Relaxed structures: SnGe3Se3Te

A uniaxial stress strained SnGe3Se3Te along [010]. Positive strain is tensile. Indices refer to the conventional cell of the ordered crystal (Pm). The atoms and the rest of the lattice relaxed, so that the only stress is the imposed one.

SnGe3Se3Te (Pm), relaxed in rev-vdW-DF2 (VASP):
{"group": "Pm", "cell": {"a": 4.457, "b": 4.041, "c": 11.431, "beta": 90.77}, "sites": [["Ge", "1a", 0.6345, 0, 0.3853], ["Ge", "1b", 0.0695, 0.5, 0.1398], ["Ge", "1b", 0.3879, 0.5, 0.6197], ["Se", "1a", 0.0058, 0, 0.6344], ["Se", "1b", 0.0099, 0.5, 0.3612], ["Se", "1b", 0.4825, 0.5, 0.8415], ["Sn", "1a", 0.913, 0, 0.8761], ["Te", "1a", 0.4969, 0, 0.142]]}

SnGe3Se3Te (Pm), -0.75% uniaxial strain along [010], relaxed in rev-vdW-DF2 (VASP):
{"group": "Pm", "cell": {"a": 4.487, "b": 4.01, "c": 11.416, "beta": 90.69}, "sites": [["Ge", "1a", 0.6343, 0, 0.3862], ["Ge", "1b", 0.0696, 0.5, 0.1391], ["Ge", "1b", 0.3884, 0.5, 0.6187], ["Se", "1a", 0.0079, 0, 0.6349], ["Se", "1b", 0.0085, 0.5, 0.361], ["Se", "1b", 0.4838, 0.5, 0.8408], ["Sn", "1a", 0.9117, 0, 0.8769], ["Te", "1a", 0.4957, 0, 0.1426]]}

SnGe3Se3Te (Pm), +0.75% uniaxial strain along [010], relaxed in rev-vdW-DF2 (VASP):
{"group": "Pm", "cell": {"a": 4.429, "b": 4.071, "c": 11.443, "beta": 90.83}, "sites": [["Ge", "1a", 0.6338, 0, 0.3845], ["Ge", "1b", 0.0685, 0.5, 0.1404], ["Ge", "1b", 0.3884, 0.5, 0.6206], ["Se", "1a", 0.0045, 0, 0.6339], ["Se", "1b", 0.0105, 0.5, 0.3615], ["Se", "1b", 0.4819, 0.5, 0.8422], ["Sn", "1a", 0.915, 0, 0.8754], ["Te", "1a", 0.4973, 0, 0.1415]]}

SnGe3Se3Te (Pm), +1.5% uniaxial strain along [010], relaxed in rev-vdW-DF2 (VASP):
{"group": "Pm", "cell": {"a": 4.399, "b": 4.101, "c": 11.452, "beta": 90.91}, "sites": [["Ge", "1a", 0.6331, 0, 0.3837], ["Ge", "1b", 0.0672, 0.5, 0.141], ["Ge", "1b", 0.3891, 0.5, 0.6216], ["Se", "1a", 0.0032, 0, 0.6334], ["Se", "1b", 0.0111, 0.5, 0.3618], ["Se", "1b", 0.4814, 0.5, 0.843], ["Sn", "1a", 0.9174, 0, 0.8746], ["Te", "1a", 0.4976, 0, 0.1409]]}

SnGe3Se3Te (Pm), +1.5% uniaxial strain along [010], other dimensions held, relaxed in rev-vdW-DF2 (VASP):
{"group": "Pm", "cell": {"a": 4.457, "b": 4.101, "c": 11.431, "beta": 90.77}, "sites": [["Ge", "1a", 0.6348, 0, 0.3845], ["Ge", "1b", 0.0702, 0.5, 0.14], ["Ge", "1b", 0.3881, 0.5, 0.6211], ["Se", "1a", 0.0082, 0, 0.6338], ["Se", "1b", 0.0076, 0.5, 0.3611], ["Se", "1b", 0.4837, 0.5, 0.8426], ["Sn", "1a", 0.9121, 0, 0.8747], ["Te", "1a", 0.4953, 0, 0.1421]]}
